Relaxed structures: Zr2Si2TeSe

In Zr2Si2TeSe, every Zr atom was replaced by Ti or Hf. Each began in the structure of Zr2Si2TeSe, and the atoms and the lattice relaxed within its symmetry.

Zr2Si2TeSe (P4mm), relaxed in r2SCAN-L (VASP):
{"group": "P4mm", "cell": {"a": 3.631, "c": 9.543}, "sites": [["Se", "1b", 0.5, 0.5, 0.8959], ["Si", "2c", 0, 0.5, 0.233], ["Te", "1a", 0, 0, 0.604], ["Zr", "1a", 0, 0, 0.0067], ["Zr", "1b", 0.5, 0.5, 0.4559]]}

Ti2Si2TeSe (P4mm), relaxed in r2SCAN (our DFT code) (doubtful: it relaxed to a cell whose proportions differ from the given one's by over 8%):
{"group": "P4mm", "cell": {"a": 3.482, "c": 9.413}, "sites": [["Se", "1b", 0.5, 0.5, 0.9081], ["Si", "2c", 0, 0.5, 0.2338], ["Te", "1a", 0, 0, 0.5891], ["Ti", "1a", 0, 0, 0.0182], ["Ti", "1b", 0.5, 0.5, 0.4456]]}

Ti2Si2TeSe (P4mm), relaxed in r2SCAN-L (VASP) (doubtful: it relaxed to a cell whose proportions differ from the given one's by over 8%):
{"group": "P4mm", "cell": {"a": 3.481, "c": 9.437}, "sites": [["Se", "1b", 0.5, 0.5, 0.9076], ["Si", "2c", 0, 0.5, 0.2338], ["Te", "1a", 0, 0, 0.5891], ["Ti", "1a", 0, 0, 0.0191], ["Ti", "1b", 0.5, 0.5, 0.4452]]}

Hf2Si2TeSe (P4mm), relaxed in r2SCAN (our DFT code):
{"group": "P4mm", "cell": {"a": 3.593, "c": 9.669}, "sites": [["Hf", "1a", 0, 0, 0.0135], ["Hf", "1b", 0.5, 0.5, 0.4502], ["Se", "1b", 0.5, 0.5, 0.9009], ["Si", "2c", 0, 0.5, 0.2334], ["Te", "1a", 0, 0, 0.5971]]}

Hf2Si2TeSe (P4mm), relaxed in r2SCAN-L (VASP):
{"group": "P4mm", "cell": {"a": 3.591, "c": 9.692}, "sites": [["Hf", "1a", 0, 0, 0.0148], ["Hf", "1b", 0.5, 0.5, 0.4493], ["Se", "1b", 0.5, 0.5, 0.901], ["Si", "2c", 0, 0.5, 0.2334], ["Te", "1a", 0, 0, 0.5968]]}

Ti2Si2TeSe (P4mm), held on the lattice of Zr2Si2TeSe, relaxed in PBEsol (our DFT code):
{"group": "P4mm", "cell": {"a": 3.617, "c": 8.979}, "sites": [["Se", "1b", 0.5, 0.5, 0.9036], ["Si", "2c", 0, 0.5, 0.2338], ["Te", "1a", 0, 0, 0.5938], ["Ti", "1a", 0, 0, 0.0096], ["Ti", "1b", 0.5, 0.5, 0.454]]}

Ti2Si2TeSe (P4mm), held on the lattice of Zr2Si2TeSe, relaxed in r2SCAN (our DFT code):
{"group": "P4mm", "cell": {"a": 3.632, "c": 9.5}, "sites": [["Se", "1b", 0.5, 0.5, 0.918], ["Si", "2c", 0, 0.5, 0.2341], ["Te", "1a", 0, 0, 0.5776], ["Ti", "1a", 0, 0, 0.0226], ["Ti", "1b", 0.5, 0.5, 0.4421]]}

Ti2Si2TeSe (P4mm), held on the lattice of Zr2Si2TeSe, relaxed in r2SCAN-L (VASP):
{"group": "P4mm", "cell": {"a": 3.631, "c": 9.537}, "sites": [["Se", "1b", 0.5, 0.5, 0.9182], ["Si", "2c", 0, 0.5, 0.2342], ["Te", "1a", 0, 0, 0.5773], ["Ti", "1a", 0, 0, 0.0237], ["Ti", "1b", 0.5, 0.5, 0.4411]]}
